Computed properties of Ba2CaHf3O9 (P-3m1)

This crystal was derived from Ba2SrTi3O9 (P-3m1; itself made from BaTiO3 by substitution) by replacing Sr by Ca, then replacing Ti by Hf.

How was it computed?
r2SCAN: meta-GGA DFT (our DFT code), gave the structure
HSE06: hybrid DFT (our DFT code), at the r2SCAN geometry
PBEsol: plane-wave DFT (our DFT code), relaxed for itself

Computing times, on virtual CPUs of a shared Intel Xeon (Granite Rapids) server
Method | k-points | One run
r2SCAN (our DFT code) | 6×6×5 | 72 s on 1 CPU
r2SCAN (VASP) | 6×6×5 | not given
PBEsol (our DFT code) | 6×6×5 | 36 s on 1 CPU
SCAN (VASP) | 6×6×5 | not given
HSE06 (our DFT code) | 4×4×3 | 2.9 min on 2 CPUs
One run is the wall time to compute the 15-atom cell from scratch, at fixed geometry with those k-points, plus any analysis of its bands, orbitals and charges, which differs between methods.

A machine-learned potential finds that this structure, once disturbed, distorts and gains at least 13 meV per atom.

Where are the atoms?
data_Ba2CaHf3O9
_symmetry_space_group_name_H-M 'P-3m1'
_symmetry_Int_Tables_number 164
_cell_length_a 5.867
_cell_length_b 5.867
_cell_length_c 7.172
_cell_angle_alpha 90
_cell_angle_beta 90
_cell_angle_gamma 120
loop_
_atom_site_label
_atom_site_fract_x
_atom_site_fract_y
_atom_site_fract_z
O1 0.1648 0.3295 0.3289
O2 0 0.5 0
Hf1 0.3333 0.6667 0.1655
Hf2 0 0 0.5
Ca1 0 0 0
Ba1 0.6667 0.3333 0.3301

Hf has 6 O at 2.07 to 2.08 Å.

What is known of its stability?
At 0 K, the machine-learned potential SevenNet-0 finds it unstable, with imaginary vibration at the zone centre (down to 130i cm⁻¹).

What does the calculation predict?
Property | Method and value
Band gap (eV) | r2SCAN gives 4.21, HSE06 gives 5.21, PBEsol gives 3.59
Formation energy (eV/atom) | r2SCAN gives −3.591, PBEsol gives −3.365
Volume per atom (Å³) | r2SCAN gives 14.25, PBEsol gives 14.09
Harmonic-mean electron mass (m_e) | r2SCAN gives 0.494, PBEsol gives 0.470

In r2SCAN the gap is indirect; the valence edge is mainly O p; the conduction edge is mainly Hf d.